Crystal record: Mn2FePtNi2 (P3m1)

The starting structure is that of NiMn (P4/mmm), with 1/3 of the Ni replaced by Fe and 1/3 of the Mn replaced by Pt in one ordered arrangement.

How was it computed?
Structure relaxed by r2SCAN in the program VASP. Also run on that structure: LDA+SOC (VASP). Relaxed separately: PBEsol (VASP).

Computing times, on virtual CPUs of a shared Intel Xeon server
Method | k-points | One run
r2SCAN (VASP) | 10×10×7 | not given
r2SCAN (GPAW) | 10×10×7 | 6.2 min on 8 CPUs
PBEsol (VASP) | 10×10×7 | not given
LDA+SOC (VASP) | 10×10×7 | not given
SCAN (VASP) | 10×10×7 | not given
RPA@PBEsol (VASP) | n/a | not given
PBEsol+DMFT (w2dynamics) | 14×14×10 | not given
One run is the wall time to compute the 6-atom cell from scratch, at fixed geometry with those k-points, plus any analysis of its bands, orbitals and charges, which differs between methods. The RPA's time for a cell covers about twenty starts of its program, on the primitive cell and several k-meshes, which count as one run. DMFT's k-points and times are for primitive cells, which can have fewer atoms, and one run covers its bands and all the iterations of its loop.

A machine-learned potential finds that this structure, once disturbed, distorts and gains at least 41 meV per atom. r2SCAN tends to overstate a metal's moments. The formation energy's elemental references include antiferromagnetic fcc Mn. The density of states is a broadened average over interpolated bands, and can be 20% or more from the value at the Fermi level itself. Bulk Mn2FePtNi2 was computed with parallel spins. At its relaxed geometry under PBEsol, one antiparallel start ends within 15 meV per magnetic atom, so the true order is left open.

Where are the atoms?
The crystal is trigonal (P3m1). Its primitive cell in POSCAR format:
Mn2FePtNi2
1.0
3.5961 -2.0762 0.0227
3.5961 2.0762 0.0227
-0.0327 0 5.171
Mn Fe Ni Pt
2 1 2 1
Direct
0 0 0.0007
0.6667 0.6667 0.6647
0.6667 0.6667 0.1723
0 0 0.5243
0.3333 0.3333 0.8182
0.3333 0.3333 0.3198

What does the calculation predict?
Formation energy (eV/atom): r2SCAN gives −0.209, PBEsol gives 0.021
Spin moment per atom (μB): r2SCAN gives 2.07, PBEsol gives 1.79, LDA+SOC gives 1.80
Volume per atom (Å³): r2SCAN gives 12.87, PBEsol gives 12.19
Density of states at E_F (states/eV per atom): r2SCAN gives 0.60, PBEsol gives 1.18, LDA+SOC gives 1.28

It has no band gap in r2SCAN, and the states at the Fermi level are mainly Ni d and Fe d. Dynamical mean-field theory (PBEsol+DMFT in w2dynamics; U = 6.6 eV and J = 0.82 eV on Fe d; U = 6 eV and J = 0.76 eV on Mn d; U = 8.5 eV and J = 0.93 eV on Ni d) describes the paramagnet at 600 K. Such results depend on U and J. The paramagnet is a bad metal, in which d electrons of Mn and Fe scatter too strongly to form quasiparticles, so it has no mass enhancement. It has unscreened d moments of up to 3.6 μB.

What is known of its stability?
At 0 K, the machine-learned potential PET-OMat-S finds it unstable, with imaginary vibration in a supercell of 48 atoms (down to 33i cm⁻¹). The RPA's numerical error is about 5 meV per atom in a crystal with a clear gap and 15 in one without (40 in a magnetic metal), or at times three times that, so it doesn't resolve smaller differences. Its formation energies count from magnetic elements whose own energies can be 0.1 to 0.2 eV per atom off. In RPA@PBEsol (VASP), at the r2SCAN geometry and so with some strain energy, this crystal's formation energy from the elements is −0.144 eV/atom.